Relaxed structures: NaLiS2

The Li and Na atoms of NaLiS2 were arranged in different patterns on the sites that they share. All patterns used one cell of 16 atoms with 8 of these sites, and the atoms and the lattice relaxed.

NaLiS2 (P3m1), P3m1 order with 50% unlike pairs, relaxed in PBE (GPAW):
{"group": "P3m1", "cell": {"a": 4.268, "c": 10.029}, "sites": [["Li", "1a", 0, 0, 0.498], ["Li", "1c", "2/3", "1/3", 0.259], ["Na", "1a", 0, 0, 0.0014], ["Na", "1b", "1/3", "2/3", 0.7388], ["S", "1b", "1/3", "2/3", 0.1554], ["S", "1b", "1/3", "2/3", 0.3707], ["S", "1c", "2/3", "1/3", 0.6289], ["S", "1c", "2/3", "1/3", 0.8477]]}

NaLiS2 (P63/mmc), relaxed in PBE (GPAW):
{"group": "P6_3/mmc", "cell": {"a": 4.336, "c": 9.599}, "sites": [["Li", "2a", 0, 0, 0], ["Na", "2c", "1/3", "2/3", 0.25], ["S", "4f", "1/3", "2/3", 0.6353]]}

NaLiS2 (P3m1), P3m1 order with 75% unlike pairs, relaxed in PBE (GPAW):
{"group": "P3m1", "cell": {"a": 4.227, "c": 20.52}, "sites": [["Li", "1a", 0, 0, 0.2522], ["Li", "1b", "1/3", "2/3", 0.6232], ["Li", "1c", "2/3", "1/3", 0.3691], ["Li", "1c", "2/3", "1/3", 0.8782], ["Na", "1a", 0, 0, 0.0054], ["Na", "1a", 0, 0, 0.4958], ["Na", "1a", 0, 0, 0.7507], ["Na", "1b", "1/3", "2/3", 0.1345], ["S", "1b", "1/3", "2/3", 0.3148], ["S", "1b", "1/3", "2/3", 0.42], ["S", "1b", "1/3", "2/3", 0.8256], ["S", "1b", "1/3", "2/3", 0.9303], ["S", "1c", "2/3", "1/3", 0.0814], ["S", "1c", "2/3", "1/3", 0.1884], ["S", "1c", "2/3", "1/3", 0.5707], ["S", "1c", "2/3", "1/3", 0.6753]]}

NaLiS2 (P-6m2), unstable to distortion according to a learned potential, relaxed in PBE (GPAW):
{"group": "P-6m2", "cell": {"a": 4.269, "c": 20.053}, "sites": [["Li", "1e", "2/3", "1/3", 0], ["Li", "1f", "2/3", "1/3", 0.5], ["Li", "2g", 0, 0, 0.1188], ["Na", "2g", 0, 0, 0.3704], ["Na", "2h", "1/3", "2/3", 0.2388], ["S", "2h", "1/3", "2/3", 0.0541], ["S", "2h", "1/3", "2/3", 0.4464], ["S", "2i", "2/3", "1/3", 0.1836], ["S", "2i", "2/3", "1/3", 0.293]]}
